V2Ru3Ir3 (P-6m2)

The starting structure is a calculated one from the Open Quantum Materials Database.

Method
We optimised the atoms and lattice with plane-wave r2SCAN in our DFT code, keeping the symmetry. We then ran the hybrid HSE06 (our DFT code) on the result. For comparison we relaxed it with PBEsol (our DFT code) and the machine-learned potential PET-MAD-S 1.6.

Computing times, on virtual CPUs of a shared AMD EPYC server
Method | k-points | One run
r2SCAN (our DFT code) | 8×8×9 | 63 s on 1 CPU
PBEsol (our DFT code) | 8×8×9 | 41 s on 1 CPU
OFR2 (VASP) | 8×8×9 | not given
r2SCAN+SOC (our DFT code) | 8×8×9 | 1.9 min on 1 CPU
HSE06 (our DFT code) | 7×7×7 | 60 s on 6 CPUs
HSE12s (our DFT code) | 7×7×7 | 57 s on 6 CPUs
PET-MAD-S 1.6 | n/a | under 1 s on 1 CPU
One run is the wall time to compute the 8-atom cell from scratch, at fixed geometry with those k-points, plus any analysis of its bands, orbitals and charges, which differs between methods.

HSE06 tends to make a metal's bands too wide and its moments too large, so a GGA is often nearer to measurement. The density of states is a broadened average over interpolated bands, and can be 20% or more from the value at the Fermi level itself.

Structure
The crystal is hexagonal (P-6m2). Its primitive cell in fractional coordinates:
a, b, c = 5.412, 5.412, 4.288 Å; α, β, γ = 90°, 90°, 120°
V 0 0 0
V 0.3333 0.6667 0.5
Ru 0.4974 0.5026 0
Ru 0.0052 0.5026 0
Ru 0.4974 0.9948 0
Ir 0.8347 0.1653 0.5
Ir 0.3307 0.1653 0.5
Ir 0.8347 0.6693 0.5

Stability
At 0 K, PET-MAD-S 1.6 finds no imaginary vibration in a supercell of 64 atoms.

Properties
Property | Method and value
Formation energy (eV/atom) | r2SCAN gives −0.356, PBEsol gives −0.328, PET-MAD-S 1.6 gives −0.396
Volume per atom (Å³) | r2SCAN gives 13.60, PBEsol gives 13.42, PET-MAD-S 1.6 gives 13.64
Bulk modulus (GPa) | PBEsol gives 332, PET-MAD-S 1.6 gives 255
Density of states at E_F (states/eV per atom) | r2SCAN gives 1.11, HSE06 gives 0.80, PBEsol gives 1.16
Shear modulus (GPa) | PBEsol gives 179, PET-MAD-S 1.6 gives 128
Debye temperature from elasticity (K) | PBEsol gives 478, PET-MAD-S 1.6 gives 407

It has no band gap in r2SCAN, and the states at the Fermi level are mainly Ru d, V d and Ir d. It has none in HSE06 or HSE12s either.